Relaxed structures: TaRh2Zn

In TaRh2Zn, one Rh atom in 16 was replaced by Cu or Pt. All runs used one cell of 32 atoms, in which the atoms and the lattice relaxed.

TaRh2Zn (I4/mmm), relaxed in BEEF-vdW (VASP):
{"group": "I4/mmm", "cell": {"a": 4.14, "c": 7.016}, "sites": [["Rh", "4d", 0, 0.5, 0.25], ["Ta", "2a", 0, 0, 0], ["Zn", "2b", 0, 0, 0.5]]}

TaRh2Zn (I4/mmm), relaxed in HSE06 (our DFT code):
{"group": "I4/mmm", "cell": {"a": 4.103, "c": 6.87}, "sites": [["Rh", "4d", 0, 0.5, 0.25], ["Ta", "2a", 0, 0, 0], ["Zn", "2b", 0, 0, 0.5]]}

Cu substituting for Rh in TaRh2Zn (I4/mmm), 1 in 16, relaxed in r2SCAN (our DFT code):
{"group": "I-4m2", "cell": {"a": 8.093, "c": 14.125}, "sites": [["Cu", "2a", 0, 0, 0], ["Rh", "2b", 0, 0, 0.5], ["Rh", "2c", 0, 0.5, 0.25], ["Rh", "2d", 0, 0.5, 0.75], ["Rh", "4e", 0, 0, 0.2495], ["Rh", "4f", 0, 0.5, 0.001], ["Rh", "8g", 0.2462, 0.2462, 0], ["Rh", "8h", 0.2498, 0.2502, 0.25], ["Ta", "8i", 0, 0.2516, 0.3751], ["Ta", "8i", 0, 0.2531, 0.8732], ["Zn", "8i", 0, 0.2466, 0.1248], ["Zn", "8i", 0, 0.2489, 0.6245]]}

Cu substituting for Rh in TaRh2Zn (I4/mmm), 1 in 16, relaxed in PBEsol (our DFT code):
{"group": "I-4m2", "cell": {"a": 8.025, "c": 14.167}, "sites": [["Cu", "2a", 0, 0, 0], ["Rh", "2b", 0, 0, 0.5], ["Rh", "2c", 0, 0.5, 0.25], ["Rh", "2d", 0, 0.5, 0.75], ["Rh", "4e", 0, 0, 0.2496], ["Rh", "4f", 0, 0.5, 0.001], ["Rh", "8g", 0.2462, 0.2462, 0], ["Rh", "8h", 0.2497, 0.2503, 0.25], ["Ta", "8i", 0, 0.2515, 0.3751], ["Ta", "8i", 0, 0.2529, 0.8732], ["Zn", "8i", 0, 0.2468, 0.1249], ["Zn", "8i", 0, 0.249, 0.6246]]}

Cu substituting for Rh in TaRh2Zn (I4/mmm), 1 in 16, relaxed in BEEF-vdW (VASP):
{"group": "I-4m2", "cell": {"a": 8.185, "c": 14.32}, "sites": [["Cu", "2a", 0, 0, 0], ["Rh", "2b", 0, 0, 0.5], ["Rh", "2c", 0, 0.5, 0.25], ["Rh", "2d", 0, 0.5, 0.75], ["Rh", "4e", 0, 0, 0.2496], ["Rh", "4f", 0, 0.5, 0.001], ["Rh", "8g", 0.2462, 0.2462, 0], ["Rh", "8h", 0.2497, 0.2503, 0.25], ["Ta", "8i", 0, 0.2517, 0.3751], ["Ta", "8i", 0, 0.2533, 0.873], ["Zn", "8i", 0, 0.2467, 0.125], ["Zn", "8i", 0, 0.2487, 0.6245]]}

Cu substituting for Rh in TaRh2Zn (I4/mmm), 1 in 16, relaxed in r2SCAN+SOC (our DFT code):
{"group": "I-4m2", "cell": {"a": 8.097, "c": 14.108}, "sites": [["Cu", "2a", 0, 0, 0], ["Rh", "2b", 0, 0, 0.5], ["Rh", "2c", 0, 0.5, 0.25], ["Rh", "2d", 0, 0.5, 0.75], ["Rh", "4e", 0, 0, 0.2496], ["Rh", "4f", 0, 0.5, 0.001], ["Rh", "8g", 0.2462, 0.2462, 0], ["Rh", "8h", 0.2497, 0.2503, 0.25], ["Ta", "8i", 0, 0.2516, 0.3751], ["Ta", "8i", 0, 0.253, 0.8732], ["Zn", "8i", 0, 0.2466, 0.1248], ["Zn", "8i", 0, 0.2489, 0.6246]]}

Cu substituting for Rh in TaRh2Zn (I4/mmm), 1 in 16, relaxed in HSE06 (our DFT code):
{"group": "I-4m2", "cell": {"a": 8.119, "c": 14.013}, "sites": [["Cu", "2a", 0, 0, 0], ["Rh", "2b", 0, 0, 0.5], ["Rh", "2c", 0, 0.5, 0.25], ["Rh", "2d", 0, 0.5, 0.75], ["Rh", "4e", 0, 0, 0.2489], ["Rh", "4f", 0, 0.5, 0.0013], ["Rh", "8g", 0.2467, 0.2467, 0], ["Rh", "8h", 0.2499, 0.2501, 0.25], ["Ta", "8i", 0, 0.2516, 0.375], ["Ta", "8i", 0, 0.2542, 0.8728], ["Zn", "8i", 0, 0.247, 0.1251], ["Zn", "8i", 0, 0.2486, 0.6246]]}

Pt substituting for Rh in TaRh2Zn (I4/mmm), 1 in 16, relaxed in r2SCAN (our DFT code):
{"group": "I-4m2", "cell": {"a": 8.14, "c": 14.054}, "sites": [["Pt", "2c", 0, 0.5, 0.25], ["Rh", "2a", 0, 0, 0], ["Rh", "2b", 0, 0, 0.5], ["Rh", "2d", 0, 0.5, 0.75], ["Rh", "4e", 0, 0, 0.2497], ["Rh", "4f", 0, 0.5, 0.5014], ["Rh", "8g", 0.25, 0.25, 0], ["Rh", "8h", 0.2492, 0.2508, 0.25], ["Ta", "8i", 0, 0.2481, 0.1229], ["Ta", "8i", 0, 0.2494, 0.6255], ["Zn", "8i", 0, 0.2491, 0.3764], ["Zn", "8i", 0, 0.2503, 0.8744]]}

Pt substituting for Rh in TaRh2Zn (I4/mmm), 1 in 16, relaxed in PBEsol (our DFT code):
{"group": "I-4m2", "cell": {"a": 8.076, "c": 14.082}, "sites": [["Pt", "2c", 0, 0.5, 0.25], ["Rh", "2a", 0, 0, 0], ["Rh", "2b", 0, 0, 0.5], ["Rh", "2d", 0, 0.5, 0.75], ["Rh", "4e", 0, 0, 0.2498], ["Rh", "4f", 0, 0.5, 0.5011], ["Rh", "8g", 0.25, 0.25, 0], ["Rh", "8h", 0.2492, 0.2508, 0.25], ["Ta", "8i", 0, 0.248, 0.1229], ["Ta", "8i", 0, 0.2495, 0.6255], ["Zn", "8i", 0, 0.2491, 0.3764], ["Zn", "8i", 0, 0.2503, 0.8744]]}

Pt substituting for Rh in TaRh2Zn (I4/mmm), 1 in 16, relaxed in BEEF-vdW (VASP):
{"group": "I-4m2", "cell": {"a": 8.233, "c": 14.237}, "sites": [["Pt", "2a", 0, 0, 0], ["Rh", "2b", 0, 0, 0.5], ["Rh", "2c", 0, 0.5, 0.25], ["Rh", "2d", 0, 0.5, 0.75], ["Rh", "4e", 0, 0, 0.2512], ["Rh", "4f", 0, 0.5, 0.5002], ["Rh", "8g", 0.2491, 0.2491, 0], ["Rh", "8h", 0.2499, 0.2501, 0.75], ["Ta", "8i", 0, 0.2506, 0.3755], ["Ta", "8i", 0, 0.2519, 0.8729], ["Zn", "8i", 0, 0.2497, 0.6244], ["Zn", "8i", 0, 0.251, 0.1265]]}

Pt substituting for Rh in TaRh2Zn (I4/mmm), 1 in 16, relaxed in r2SCAN+SOC (our DFT code):
{"group": "I-4m2", "cell": {"a": 8.142, "c": 14.039}, "sites": [["Pt", "2c", 0, 0.5, 0.25], ["Rh", "2a", 0, 0, 0], ["Rh", "2b", 0, 0, 0.5], ["Rh", "2d", 0, 0.5, 0.75], ["Rh", "4e", 0, 0, 0.2496], ["Rh", "4f", 0, 0.5, 0.5015], ["Rh", "8g", 0.25, 0.25, 0], ["Rh", "8h", 0.2492, 0.2508, 0.25], ["Ta", "8i", 0, 0.2483, 0.123], ["Ta", "8i", 0, 0.2494, 0.6255], ["Zn", "8i", 0, 0.2492, 0.3764], ["Zn", "8i", 0, 0.2503, 0.8744]]}

Pt substituting for Rh in TaRh2Zn (I4/mmm), 1 in 16, relaxed in HSE06 (our DFT code):
{"group": "I-4m2", "cell": {"a": 8.162, "c": 13.937}, "sites": [["Pt", "2a", 0, 0, 0], ["Rh", "2b", 0, 0, 0.5], ["Rh", "2c", 0, 0.5, 0.25], ["Rh", "2d", 0, 0.5, 0.75], ["Rh", "4e", 0, 0, 0.2516], ["Rh", "4f", 0, 0.5, 0.5005], ["Rh", "8g", 0.249, 0.249, 0], ["Rh", "8h", 0.25, 0.25, 0.25], ["Ta", "8i", 0, 0.2509, 0.3756], ["Ta", "8i", 0, 0.2519, 0.8726], ["Zn", "8i", 0, 0.2496, 0.6244], ["Zn", "8i", 0, 0.2507, 0.1264]]}
